Relaxed structures: Ta2O5

Biaxial strain was applied to Ta2O5 in the (001) plane. Positive strain is tensile. The atoms and the rest of the lattice relaxed, so that the only stress is the imposed one.

Ta2O5 (Pmm2), unstable to distortion according to a learned potential, relaxed in r2SCAN (VASP):
{"group": "Pmm2", "cell": {"a": 3.839, "b": 7.334, "c": 6.198}, "sites": [["O", "1a", 0, 0, 0.1193], ["O", "1b", 0, 0.5, 0.8694], ["O", "1c", 0.5, 0, 0.433], ["O", "1d", 0.5, 0.5, 0.5649], ["O", "2g", 0, 0.1768, 0.7002], ["O", "2g", 0, 0.3034, 0.3265], ["O", "2h", 0.5, 0.2671, 0.0189], ["Ta", "1a", 0, 0, 0.4652], ["Ta", "1b", 0, 0.5, 0.5311], ["Ta", "2g", 0, 0.2513, 0]]}

Ta2O5 (Pmm2), -1% biaxial strain in the (001) plane, relaxed in r2SCAN (VASP):
{"group": "Pmm2", "cell": {"a": 3.801, "b": 7.261, "c": 6.24}, "sites": [["O", "1a", 0, 0, 0.1156], ["O", "1b", 0, 0.5, 0.864], ["O", "1c", 0.5, 0, 0.4266], ["O", "1d", 0.5, 0.5, 0.5672], ["O", "2g", 0, 0.1751, 0.7021], ["O", "2g", 0, 0.299, 0.3291], ["O", "2h", 0.5, 0.2753, 0.0259], ["Ta", "1a", 0, 0, 0.4624], ["Ta", "1b", 0, 0.5, 0.529], ["Ta", "2g", 0, 0.2519, 0.9976]]}

Ta2O5 (Pmm2), -2% biaxial strain in the (001) plane, relaxed in r2SCAN (VASP):
{"group": "Pmm2", "cell": {"a": 3.762, "b": 7.187, "c": 6.285}, "sites": [["O", "1a", 0, 0, 0.1125], ["O", "1b", 0, 0.5, 0.8596], ["O", "1c", 0.5, 0, 0.4199], ["O", "1d", 0.5, 0.5, 0.5708], ["O", "2g", 0, 0.1745, 0.703], ["O", "2g", 0, 0.2963, 0.3306], ["O", "2h", 0.5, 0.2822, 0.0319], ["Ta", "1a", 0, 0, 0.4612], ["Ta", "1b", 0, 0.5, 0.5274], ["Ta", "2g", 0, 0.2525, 0.9958]]}

Ta2O5 (Pmm2), -3% biaxial strain in the (001) plane, relaxed in r2SCAN (VASP):
{"group": "Pmm2", "cell": {"a": 3.724, "b": 7.114, "c": 6.336}, "sites": [["O", "1a", 0, 0, 0.1093], ["O", "1b", 0, 0.5, 0.8559], ["O", "1c", 0.5, 0, 0.413], ["O", "1d", 0.5, 0.5, 0.5755], ["O", "2g", 0, 0.1744, 0.7034], ["O", "2g", 0, 0.2944, 0.3315], ["O", "2h", 0.5, 0.2883, 0.0374], ["Ta", "1a", 0, 0, 0.4611], ["Ta", "1b", 0, 0.5, 0.5259], ["Ta", "2g", 0, 0.2532, 0.9943]]}

Ta2O5 (Pmm2), -3% biaxial strain in the (001) plane, relaxed in PBE (VASP):
{"group": "Pmm2", "cell": {"a": 3.75, "b": 7.194, "c": 6.371}, "sites": [["O", "1a", 0, 0, 0.1094], ["O", "1b", 0, 0.5, 0.8556], ["O", "1c", 0.5, 0, 0.4155], ["O", "1d", 0.5, 0.5, 0.5728], ["O", "2g", 0, 0.1725, 0.7048], ["O", "2g", 0, 0.2941, 0.3325], ["O", "2h", 0.5, 0.287, 0.0364], ["Ta", "1a", 0, 0, 0.4613], ["Ta", "1b", 0, 0.5, 0.5248], ["Ta", "2g", 0, 0.2527, 0.9935]]}

Ta2O5 (Pmm2), -3% biaxial strain in the (001) plane, other dimensions held, relaxed in r2SCAN (VASP):
{"group": "Pmm2", "cell": {"a": 3.724, "b": 7.114, "c": 6.198}, "sites": [["O", "1a", 0, 0, 0.1089], ["O", "1b", 0, 0.5, 0.8574], ["O", "1c", 0.5, 0, 0.4118], ["O", "1d", 0.5, 0.5, 0.5738], ["O", "2g", 0, 0.1753, 0.7021], ["O", "2g", 0, 0.2943, 0.331], ["O", "2h", 0.5, 0.2898, 0.0368], ["Ta", "1a", 0, 0, 0.4591], ["Ta", "1b", 0, 0.5, 0.5284], ["Ta", "2g", 0, 0.2541, 0.9975]]}

Ta2O5 (Pmm2), -3% biaxial strain in the (001) plane, other dimensions held, relaxed in PBE (VASP):
{"group": "Pmm2", "cell": {"a": 3.75, "b": 7.194, "c": 6.231}, "sites": [["O", "1a", 0, 0, 0.109], ["O", "1b", 0, 0.5, 0.8572], ["O", "1c", 0.5, 0, 0.4143], ["O", "1d", 0.5, 0.5, 0.5711], ["O", "2g", 0, 0.1735, 0.7034], ["O", "2g", 0, 0.2941, 0.3318], ["O", "2h", 0.5, 0.2886, 0.0358], ["Ta", "1a", 0, 0, 0.4593], ["Ta", "1b", 0, 0.5, 0.5275], ["Ta", "2g", 0, 0.2537, 0.997]]}
